Relaxed structures: HfSiC2

In strained HfSiC2, one Si atom in 7 was replaced by Ga, In or Sb. All runs used one cell of 28 atoms, in which the atoms and the lattice normal to the strained plane relaxed.

HfSiC2 (R3m), under +2.25% of biaxial strain in the (0001) plane (on the ordered crystal's own axes), relaxed in PBE (VASP):
{"group": "R3m", "cell": {"a": 3.384, "c": 16.591}, "sites": [["C", "3a", 0, 0, 0.008], ["C", "3a", 0, 0, 0.4908], ["Hf", "3a", 0, 0, 0.8747], ["Si", "3a", 0, 0, 0.3766]]}

HfSiC2 (R3m), under +2.25% of biaxial strain in the (0001) plane (on the ordered crystal's own axes), relaxed in r2SCAN (VASP):
{"group": "R3m", "cell": {"a": 3.384, "c": 16.452}, "sites": [["C", "3a", 0, 0, 0.0078], ["C", "3a", 0, 0, 0.4912], ["Hf", "3a", 0, 0, 0.8742], ["Si", "3a", 0, 0, 0.3768]]}

Ga substituting for Si in HfSiC2 (R3m), under +2.25% of biaxial strain in the (0001) plane (on the ordered crystal's own axes), 1 in 7, spin-polarized, relaxed in PBE (VASP):
{"group": "R3", "cell": {"a": 8.954, "c": 16.594}, "sites": [["C", "3a", 0, 0, 0.3621], ["C", "3a", 0, 0, 0.8465], ["C", "9b", 0.0452, 0.2355, 0.0335], ["C", "9b", 0.0536, 0.2643, 0.5181], ["C", "9b", 0.1392, 0.7082, 0.8486], ["C", "9b", 0.1414, 0.7133, 0.3662], ["Ga", "3a", 0, 0, 0.4861], ["Hf", "3a", 0, 0, 0.9805], ["Hf", "9b", 0.0469, 0.2379, 0.6485], ["Hf", "9b", 0.1431, 0.7161, 0.982], ["Si", "9b", 0.0398, 0.2333, 0.1477], ["Si", "9b", 0.1459, 0.7139, 0.4804]]}

In substituting for Si in HfSiC2 (R3m), under +2.25% of biaxial strain in the (0001) plane (on the ordered crystal's own axes), 1 in 7, spin-polarized, relaxed in PBE (VASP):
{"group": "R3", "cell": {"a": 8.954, "c": 16.704}, "sites": [["C", "3a", 0, 0, 0.3549], ["C", "3a", 0, 0, 0.8459], ["C", "9b", 0.0453, 0.2344, 0.0343], ["C", "9b", 0.0527, 0.443, 0.1876], ["C", "9b", 0.1372, 0.7049, 0.8478], ["C", "9b", 0.1403, 0.7132, 0.3664], ["Hf", "3a", 0, 0, 0.9799], ["Hf", "9b", 0.0468, 0.2391, 0.6497], ["Hf", "9b", 0.1417, 0.7175, 0.9802], ["In", "3a", 0, 0, 0.4885], ["Si", "9b", 0.0354, 0.2294, 0.1477], ["Si", "9b", 0.1478, 0.7125, 0.48]]}

Sb substituting for Si in HfSiC2 (R3m), under +2.25% of biaxial strain in the (0001) plane (on the ordered crystal's own axes), 1 in 7, spin-polarized, relaxed in PBE (VASP):
{"group": "R3", "cell": {"a": 8.954, "c": 16.856}, "sites": [["C", "3a", 0, 0, 0.3579], ["C", "3a", 0, 0, 0.8481], ["C", "9b", 0.0473, 0.237, 0.0336], ["C", "9b", 0.0535, 0.2665, 0.5188], ["C", "9b", 0.1401, 0.7102, 0.8481], ["C", "9b", 0.1402, 0.7143, 0.3672], ["Hf", "3a", 0, 0, 0.9817], ["Hf", "9b", 0.0472, 0.2373, 0.6514], ["Hf", "9b", 0.1412, 0.7162, 0.9805], ["Sb", "3a", 0, 0, 0.4876], ["Si", "9b", 0.0404, 0.2298, 0.1461], ["Si", "9b", 0.1444, 0.7095, 0.4794]]}

Sb substituting for Si in HfSiC2 (R3m), under +2.25% of biaxial strain in the (0001) plane (on the ordered crystal's own axes), 1 in 7, spin-polarized, relaxed in r2SCAN (VASP):
{"group": "R3", "cell": {"a": 8.954, "c": 16.653}, "sites": [["C", "3a", 0, 0, 0.3615], ["C", "3a", 0, 0, 0.8475], ["C", "9b", 0.0454, 0.236, 0.0327], ["C", "9b", 0.0546, 0.2712, 0.5179], ["C", "9b", 0.1389, 0.7137, 0.3663], ["C", "9b", 0.1396, 0.7087, 0.8486], ["Hf", "3a", 0, 0, 0.9815], ["Hf", "9b", 0.0465, 0.2353, 0.6504], ["Hf", "9b", 0.1432, 0.7172, 0.9817], ["Sb", "3a", 0, 0, 0.4929], ["Si", "9b", 0.0385, 0.2293, 0.1457], ["Si", "9b", 0.1451, 0.7101, 0.4789]]}
